Relaxed structures: Ge5S2Se2Te

Films of Ge5S2Se2Te with (11-20) faces were cut to different thicknesses. Each has the bulk's composition, and bare surfaces. The in-plane lattice was held at the bulk's, and all atoms relaxed.

The (11-20) surface of Ge5S2Se2Te (R3m), 3.9 Å film, relaxed in HSE06:
20
Lattice="17.5813 0.1426 0 -0.9265 6.7181 0 0 0 14.9552" pbc="T T F"
Te 4.567 4.055 6.411
Ge -0.397 3.387 6.512
Ge 10.079 4.662 6.529
Ge 14.195 0.63 6.596
Ge 2.672 6.055 6.638
Ge 7.044 1.796 6.717
Se 1.307 1.532 6.764
Se 11.807 2.864 6.803
S 8.746 0.158 7.046
S 14.928 5.734 7.089
S 15.391 2.375 7.866
S 8.283 3.517 7.909
Se 0.844 4.891 8.191
Ge 6.581 5.155 8.238
Se 11.344 6.223 8.152
Ge 3.135 2.696 8.317
Ge 0.066 0.028 8.443
Ge 10.542 1.303 8.426
Ge 13.731 3.989 8.36
Te 5.03 0.696 8.544

The (11-20) surface of Ge5S2Se2Te (R3m), 3.9 Å film, relaxed in PBEsol:
20
Lattice="16.5255 0.0001 0 -0.9252 6.7091 0 0 0 14.9552" pbc="T T F"
Te 4.35 4.05 6.291
Ge 9.342 4.528 6.544
Ge 13.28 0.524 6.561
Se 1.268 1.492 6.599
Ge -0.428 3.455 6.553
Ge 6.532 1.793 6.74
Se 11.126 2.698 6.799
Ge 2.423 6.067 6.768
S 8.265 0.018 6.895
S 14.043 5.568 7.051
S 14.505 2.213 7.905
S 7.803 3.372 8.06
Ge 2.886 2.713 8.187
Ge 6.07 5.147 8.215
Se 10.663 6.052 8.156
Ge 0.034 0.1 8.402
Ge 9.805 1.173 8.411
Ge 12.817 3.878 8.394
Se 0.805 4.847 8.356
Te 4.813 0.695 8.664

The (11-20) surface of Ge5S2Se2Te (R3m), 3.9 Å film, relaxed in r2SCAN:
20
Lattice="17.8892 0.1871 0 -0.9257 6.7123 0 0 0 14.9552" pbc="T T F"
Te 4.623 4.047 6.411
Ge -0.371 3.391 6.503
Ge 10.289 4.689 6.527
Ge 14.467 0.659 6.61
Ge 2.75 6.052 6.624
Ge 7.188 1.788 6.729
Se 1.315 1.552 6.784
Se 11.997 2.896 6.804
S 8.884 0.186 7.091
S 15.194 5.788 7.127
S 15.657 2.432 7.828
S 8.421 3.542 7.864
Se 0.852 4.908 8.171
Ge 6.725 5.144 8.227
Se 11.534 6.252 8.151
Ge 3.212 2.696 8.331
Ge 14.004 4.015 8.345
Ge 10.752 1.333 8.428
Ge 0.092 0.035 8.452
Te 5.086 0.691 8.544

The (11-20) surface of Ge5S2Se2Te (R3m), 5.9 Å film, relaxed in HSE06:
30
Lattice="17.5813 0.1426 0 -0.9265 6.7181 0 0 0 16.9103" pbc="T T F"
Te 4.443 4.073 6.364
Se 11.68 2.841 6.543
Se 1.178 1.449 6.561
Ge 7.27 1.884 6.611
Ge 2.759 5.947 6.605
S 8.53 0.108 6.678
Ge 14.256 0.563 6.666
Ge -0.412 3.16 6.708
Ge 10.087 4.536 6.684
S 14.706 5.585 6.667
Ge 0.008 0.163 8.455
Te 5.281 0.885 8.455
Ge 10.515 1.579 8.455
S 15.665 2.259 8.455
Ge 3.044 2.861 8.455
S 8.598 3.521 8.455
Ge 13.599 4.334 8.455
Se 1.117 4.857 8.455
Ge 6.418 5.608 8.455
Se 11.603 6.262 8.455
S 8.53 0.108 10.232
Ge 14.256 0.563 10.244
Ge -0.412 3.16 10.203
Ge 10.087 4.536 10.227
S 14.706 5.585 10.243
Se 1.178 1.449 10.35
Ge 7.27 1.884 10.299
Ge 2.759 5.947 10.305
Se 11.68 2.841 10.367
Te 4.443 4.073 10.546

The (11-20) surface of Ge5S2Se2Te (R3m), 5.9 Å film, relaxed in PBEsol:
30
Lattice="16.5255 0.0001 0 -0.9252 6.7091 0 0 0 16.9103" pbc="T T F"
Te 4.274 4.069 6.405
Se 1.176 1.485 6.579
Ge 6.845 1.889 6.593
Se 11.095 2.807 6.565
Ge 2.528 5.921 6.591
S 8.203 0.141 6.721
Ge 13.36 0.48 6.667
Ge 16.062 3.165 6.702
Ge 9.428 4.458 6.652
S 13.91 5.543 6.709
Ge 16.363 0.048 8.455
Te 4.912 0.798 8.455
Ge 9.749 1.372 8.455
S 14.527 2.013 8.455
Ge 2.74 2.744 8.455
S 7.925 3.367 8.455
Ge 12.65 4.064 8.455
Se 0.879 4.782 8.455
Ge 5.965 5.429 8.455
Se 10.711 6.044 8.455
S 8.203 0.141 10.189
Ge 13.36 0.48 10.243
Ge 16.062 3.165 10.208
S 13.91 5.543 10.201
Se 1.176 1.485 10.331
Ge 6.845 1.889 10.317
Se 11.095 2.807 10.345
Ge 9.428 4.458 10.258
Ge 2.528 5.921 10.32
Te 4.274 4.069 10.505

The (11-20) surface of Ge5S2Se2Te (R3m), 5.9 Å film, relaxed in r2SCAN:
30
Lattice="17.8892 0.1871 0 -0.9257 6.7123 0 0 0 16.9103" pbc="T T F"
Te 4.503 4.083 6.346
Se 11.804 2.853 6.541
Ge 14.467 0.571 6.649
Se 1.156 1.455 6.563
Ge 7.372 1.883 6.608
Ge 2.835 5.982 6.59
S 8.621 0.106 6.663
Ge -0.396 3.204 6.71
Ge 10.239 4.568 6.688
S 14.907 5.593 6.657
Ge 0.158 0.101 8.455
Te 5.392 0.885 8.455
Ge 10.789 1.522 8.455
S 15.992 2.47 8.455
Ge 3.247 2.822 8.455
S 8.732 3.641 8.455
Ge 13.968 4.265 8.455
Se 1.23 4.941 8.455
Ge 6.638 5.548 8.455
Se 11.841 6.353 8.455
S 8.621 0.106 10.248
Ge -0.396 3.204 10.2
Ge 10.239 4.568 10.222
Ge 14.467 0.571 10.262
Se 1.156 1.455 10.347
Ge 7.372 1.883 10.302
S 14.907 5.593 10.254
Ge 2.835 5.982 10.32
Se 11.804 2.853 10.37
Te 4.503 4.083 10.565

The (11-20) surface of Ge5S2Se2Te (R3m), 7.8 Å film, relaxed in HSE06:
40
Lattice="17.5813 0.1426 0 -0.9265 6.7181 0 0 0 18.8655" pbc="T T F"
Te 4.62 4.123 6.239
Ge -0.44 3.278 6.433
Ge 10.076 4.676 6.447
Ge 14.204 0.581 6.492
Ge 7.151 1.87 6.536
Ge 2.64 6.019 6.487
Se 1.199 1.425 6.568
Se 11.812 2.872 6.631
S 8.738 0.187 6.777
S 14.864 5.635 6.852
S 15.382 2.297 7.828
S 8.309 3.547 7.864
Ge 6.558 5.258 8.032
Se 0.908 4.856 8.118
Se 11.333 6.219 8.117
Ge 3.203 2.767 8.17
Ge 13.69 4.002 8.208
Ge 0.048 0.009 8.278
Te 5.055 0.725 8.33
Ge 10.544 1.401 8.291
Te 4.592 4.084 10.535
Ge -0.415 3.368 10.588
Ge 10.081 4.76 10.575
Ge 14.153 0.643 10.658
Se 1.371 1.497 10.748
Se 11.797 2.86 10.748
Ge 2.74 6.126 10.696
Ge 7.021 1.899 10.834
S 8.772 0.188 11.001
S 14.918 5.656 11.037
S 15.328 2.276 12.013
S 8.274 3.546 12.088
Se 11.349 6.231 12.234
Se 0.736 4.784 12.297
Ge 6.688 5.229 12.329
Ge 10.54 1.317 12.418
Ge 3.103 2.66 12.378
Ge 13.741 3.941 12.373
Ge -0.903 6.637 12.432
Te 5.083 0.764 12.627

The (11-20) surface of Ge5S2Se2Te (R3m), 7.8 Å film, relaxed in PBEsol:
40
Lattice="16.5255 0.0001 0 -0.9252 6.7091 0 0 0 18.8655" pbc="T T F"
Te 4.377 4.069 6.209
Se 1.199 1.393 6.497
Se 11.141 2.753 6.578
Ge 2.415 5.965 6.611
S 8.297 0.118 6.693
Ge 13.327 0.545 6.655
Ge 6.705 1.921 6.678
Ge 16.016 3.26 6.656
Ge 9.355 4.549 6.664
S 13.998 5.476 6.765
Ge 2.86 2.684 8.078
Ge 6.072 5.295 8.096
S 14.488 2.103 8.218
Ge 9.798 1.319 8.27
S 7.828 3.415 8.272
Ge 12.738 3.945 8.255
Se 0.852 4.784 8.327
Se 10.686 6.1 8.289
Ge 15.537 6.691 8.261
Te 4.84 0.707 8.43
Te 4.377 4.062 10.435
Se 1.315 1.429 10.539
S 8.291 0.06 10.594
Ge 13.2 0.59 10.611
Se 11.149 2.745 10.577
Ge 16 3.336 10.604
Ge 9.335 4.673 10.596
S 14.025 5.458 10.647
Ge 6.534 1.941 10.769
Ge 2.398 6.039 10.787
S 14.461 2.121 12.101
Ge 9.817 1.195 12.202
S 7.834 3.472 12.173
Ge 12.865 3.9 12.211
Ge 6.243 5.275 12.188
Ge 15.554 6.615 12.21
Ge 2.877 2.611 12.254
Se 10.679 6.108 12.288
Se 0.736 4.748 12.369
Te 4.839 0.714 12.657

The (11-20) surface of Ge5S2Se2Te (R3m), 7.8 Å film, relaxed in r2SCAN:
40
Lattice="17.8892 0.1871 0 -0.9257 6.7123 0 0 0 18.8655" pbc="T T F"
Te 4.7 4.14 6.254
Ge -0.443 3.26 6.42
Ge 14.46 0.598 6.518
Ge 7.307 1.874 6.544
Ge 10.284 4.715 6.453
Ge 2.696 6.015 6.488
Se 1.153 1.405 6.576
Se 12.01 2.911 6.665
S 8.86 0.208 6.822
S 15.107 5.669 6.896
S 15.643 2.339 7.794
S 8.47 3.582 7.82
Ge 6.712 5.26 8.032
Se 0.926 4.851 8.111
Ge 3.326 2.805 8.213
Ge 13.967 4.022 8.219
Se 11.514 6.244 8.159
Ge 0.089 0.007 8.312
Te 5.116 0.725 8.333
Ge 10.776 1.465 8.347
Te 4.653 4.081 10.533
Ge 10.313 4.821 10.518
Ge 14.429 0.665 10.646
Ge -0.374 3.364 10.554
Se 11.977 2.888 10.707
Ge 2.863 6.161 10.652
Se 1.389 1.495 10.755
Ge 7.174 1.904 10.834
S 8.933 0.225 11.045
S 15.18 5.695 11.071
S 15.57 2.312 11.97
S 8.397 3.564 12.044
Se 11.547 6.268 12.201
Ge 13.997 3.955 12.348
Se 0.69 4.761 12.29
Ge 6.844 5.23 12.321
Ge 10.746 1.359 12.412
Ge 3.159 2.658 12.377
Ge -0.905 6.616 12.445
Te 5.163 0.784 12.612
